Trigonal Ru2Co4PtGe2Si2 from first principles

Ru2Co4PtGe2Si2 was built from Ru2Ni5Ge2Si2 (P3m1; itself made from Ni7Ge4 by substitution) by replacing Ni by Co, then replacing 20% of the Co by Pt in an ordered pattern.

PBEsol: plane-wave DFT (GPAW), gave the structure
MACE-MPA-0: machine-learned potential, relaxed for itself
MS2: meta-GGA DFT (VASP), at the PBEsol geometry

Computing times, on virtual CPUs of a shared Intel Xeon server
Method | k-points | One run
PBEsol (GPAW) | 10×10×3 | 7.8 min on 8 CPUs
MS2 (VASP) | 10×10×3 | not given
MACE-MPA-0 | n/a | under 1 s on 1 CPU
One run is the wall time to compute the 11-atom cell from scratch, at fixed geometry with those k-points, plus any analysis of its bands, orbitals and charges, which differs between methods.

The density of states is a broadened average over interpolated bands, and can be 20% or more from the value at the Fermi level itself. The spins were started parallel, and another order may lie lower.

The crystal is trigonal (P3m1). Its primitive cell in fractional coordinates:
a, b, c = 3.961, 3.961, 10.464 Å; α, β, γ = 90°, 90°, 120°
Si 0.6667 0.3333 0.2783
Si 0.3333 0.6667 0.986
Pt 0 0 0.89
Co 0 0 0.123
Co 0 0 0.628
Co 0.6667 0.3333 0.5056
Co 0.3333 0.6667 0.7586
Ge 0.6667 0.3333 0.7332
Ge 0.3333 0.6667 0.513
Ru 0 0 0.3737
Ru 0.3333 0.6667 0.2107

Property | Method and value
Formation energy (eV/atom) | PBEsol gives −0.261, MACE-MPA-0 gives −0.239
Spin moment per atom (μB) | PBEsol gives 0.06, MS2 gives 0.35
Volume per atom (Å³) | PBEsol gives 12.93, MACE-MPA-0 gives 13.33
Bulk modulus (GPa) | MACE-MPA-0 gives 192
Density of states within 0.4 eV of E_F (states/eV per atom) | PBEsol gives 0.95, MS2 gives 0.65

It has no band gap in PBEsol, and the states at the Fermi level are mainly Co d and Ru d.

At 0 K, MACE-MPA-0 finds no imaginary vibration in a supercell of 44 atoms.